Computed properties of InBP2 (R-3m)

This crystal was derived from InGaP2 (R-3m; itself made from InP by substitution) by replacing Ga by B.

How was it computed?
Structure relaxed by PBEsol in a DFT program. Relaxed separately: the machine-learned potential MACE-MPA-0.

Computing times, on virtual CPUs of a shared Intel Xeon (Granite Rapids) server
Method | k-points | One run
PBEsol | 12×12×12 | 29 s on 1 CPU
r2SCAN | 12×12×12 | 49 s on 1 CPU
MACE-MPA-0 | n/a | under 1 s on 1 CPU
One run is the wall time to compute the 4-atom cell from scratch, at fixed geometry with those k-points, plus any analysis of its bands, orbitals and charges, which differs between methods.

The cell's proportions changed by 46% as it relaxed. A machine-learned potential finds that this structure, once disturbed, distorts and gains at least 293 meV per atom. PBEsol: This metal's shear constants change too much with the k-mesh or smearing to give. The formation energy's elemental references include orthorhombic P. The plasma energy is the unscreened one, from the bands' slopes on the Fermi surface, which was sampled on a fine grid of its own, and not on the k-mesh. It is not the plasmon's energy, which is shifted by transitions between bands. Among metals that have been measured, Drude fits to optical data mostly come within 10% of such values for simple and noble metals. They are up to about 40% lower for transition metals and their compounds, and lower still for strongly correlated ones. The mean over directions is a root mean square. The product ρλ of resistivity and mean free path follows from the Fermi surface alone, which was sampled on a fine grid of its own, and not on the k-mesh. It assumes one mean free path λ for all electrons, and gives neither ρ nor λ by itself. The smaller it is, the less resistivity a thin film's or wire's surfaces add. As a guide to real films it is rough: among metals that have been measured, fits to resistivity against thickness match it for some, and are larger for most, at times tenfold. The mean over directions is a harmonic one.

Where are the atoms?
data_InBP2
_symmetry_space_group_name_H-M 'R-3m'
_symmetry_Int_Tables_number 166
_cell_length_a 3.093
_cell_length_b 3.093
_cell_length_c 22.145
_cell_angle_alpha 90
_cell_angle_beta 90
_cell_angle_gamma 120
loop_
_atom_site_label
_atom_site_fract_x
_atom_site_fract_y
_atom_site_fract_z
P1 0 0 0.2184
B1 0 0 0.5
In1 0 0 0

What does the calculation predict?
Property | Method and value
Formation energy (eV/atom) | PBEsol gives 0.345, MACE-MPA-0 gives 0.405
Volume per atom (Å³) | PBEsol gives 15.29, MACE-MPA-0 gives 16.85
Drude plasma energy (mean over directions), in eV | PBEsol gives 8.73
Resistivity times mean free path, ρλ (mean over directions), in 10⁻¹⁶ Ω m² | PBEsol gives 7.5

It has no band gap in PBEsol.

What is known of its stability?
At 0 K, PBEsol finds it unstable, with imaginary vibration at the zone centre (down to 26i cm⁻¹). In PBEsol it is unstable against its elements.